Relaxed structures: GeSi3C3Sn

Films of GeSi3C3Sn with (11-20) faces were cut to different thicknesses. Each has the bulk's composition, and bare surfaces. Indices refer to the conventional cell of the ordered crystal (P3m1). The in-plane lattice was held at the bulk's, and all atoms relaxed.

The (11-20) surface of GeSi3C3Sn (P3m1), 3.4 Å film, relaxed in PBE (VASP):
16
Lattice="11.4003 0 0 0 5.8944 0 0 0 14.7015" pbc="T T F"
Ge 3.027 2.652 5.687
C 10.962 0.8 6.598
Sn 0.636 2.566 6.769
C 5.683 0.946 7.094
Si 9.256 0.892 7.096
C 8.361 2.421 7.058
Si 3.905 1.03 7.227
Si 6.599 2.446 7.184
Si 3.905 3.977 7.475
Si 6.599 5.393 7.518
Si 9.256 3.84 7.606
C 5.683 3.893 7.608
C 8.361 5.368 7.643
Sn 0.636 5.513 7.933
C 10.962 3.747 8.103
Ge 3.027 5.599 9.015

The (11-20) surface of GeSi3C3Sn (P3m1), 5.1 Å film, relaxed in PBE (VASP):
24
Lattice="11.4003 0 0 0 5.8944 0 0 0 16.4031" pbc="T T F"
Ge 3.162 3.341 5.757
C 10.871 0.867 6.311
Sn 0.568 2.681 6.508
Si 4.078 1.261 6.645
C 5.849 0.925 6.79
Si 9.181 0.856 6.903
Si 6.484 5.086 6.872
C 8.319 5.153 7.338
Si 6.544 1.995 8.202
C 8.448 2.058 8.202
Si 3.983 3.446 8.202
C 5.835 3.841 8.202
Si 9.206 3.754 8.202
C 11.04 3.785 8.202
Ge 2.913 5.668 8.202
Sn 0.293 5.845 8.202
C 8.319 5.153 9.065
Si 9.181 0.856 9.501
Si 6.484 5.086 9.532
C 5.849 0.925 9.614
Si 4.078 1.261 9.758
Sn 0.568 2.681 9.895
C 10.871 0.867 10.092
Ge 3.162 3.341 10.646

The (11-20) surface of GeSi3C3Sn (P3m1), 6.8 Å film, relaxed in PBE (VASP):
32
Lattice="11.4003 0 0 0 5.8944 0 0 0 18.1046" pbc="T T F"
Ge 3.154 3.269 5.516
C 10.877 0.896 6.356
Sn 0.555 2.708 6.527
Si 4.068 1.315 6.55
C 5.825 0.948 6.83
Si 9.185 0.819 6.97
C 8.352 5.099 6.995
Si 6.59 5.213 7.086
Si 3.996 3.649 7.96
C 10.955 3.814 8.13
Sn 0.358 5.8 8.1
Ge 2.98 5.803 8.103
Si 6.538 1.983 8.193
C 8.455 2.016 8.215
C 5.885 3.87 8.205
Si 9.083 3.883 8.207
C 5.885 0.923 9.9
Si 9.083 0.936 9.898
Si 6.538 4.93 9.911
C 8.455 4.963 9.889
C 10.955 0.866 9.975
Sn 0.358 2.853 10.004
Ge 2.98 2.856 10.002
Si 3.996 0.701 10.145
Si 6.59 2.265 11.018
C 8.352 2.152 11.11
Si 9.185 3.766 11.135
C 5.825 3.895 11.275
Si 4.068 4.263 11.554
Sn 0.555 5.655 11.577
C 10.877 3.843 11.749
Ge 3.154 0.322 12.589

The (11-20) surface of GeSi3C3Sn (P3m1), 8.5 Å film, relaxed in PBE (VASP):
40
Lattice="11.4003 0 0 0 5.8944 0 0 0 19.8062" pbc="T T F"
Ge 3.179 3.365 5.489
C 10.817 0.922 6.311
Si 4.146 1.365 6.402
Sn 0.527 2.714 6.473
C 5.863 0.97 6.841
Si 9.161 0.827 7.006
C 8.347 5.092 7.034
Si 6.597 5.22 7.123
Si 4.001 3.709 7.933
Ge 3.001 5.871 7.903
C 10.948 3.835 8.105
Sn 0.351 5.827 8.063
Si 6.54 1.95 8.284
C 8.454 2.007 8.327
C 5.885 3.86 8.283
Si 9.07 3.893 8.289
Si 4.031 0.795 9.903
Si 9.078 0.921 9.903
C 10.951 0.861 9.903
C 5.951 0.954 9.903
Sn 0.35 2.858 9.903
Ge 2.977 2.879 9.903
C 8.494 4.829 9.903
Si 6.537 4.868 9.903
Si 6.54 1.95 11.522
C 8.454 2.007 11.479
C 5.885 3.86 11.523
Si 9.07 3.893 11.517
C 10.948 3.835 11.702
Sn 0.351 5.827 11.743
Si 4.001 3.709 11.873
Ge 3.001 5.871 11.904
Si 6.597 5.22 12.683
Si 9.161 0.827 12.8
C 8.347 5.092 12.772
C 5.863 0.97 12.965
Sn 0.527 2.714 13.333
Si 4.146 1.365 13.405
C 10.817 0.922 13.495
Ge 3.179 3.365 14.318
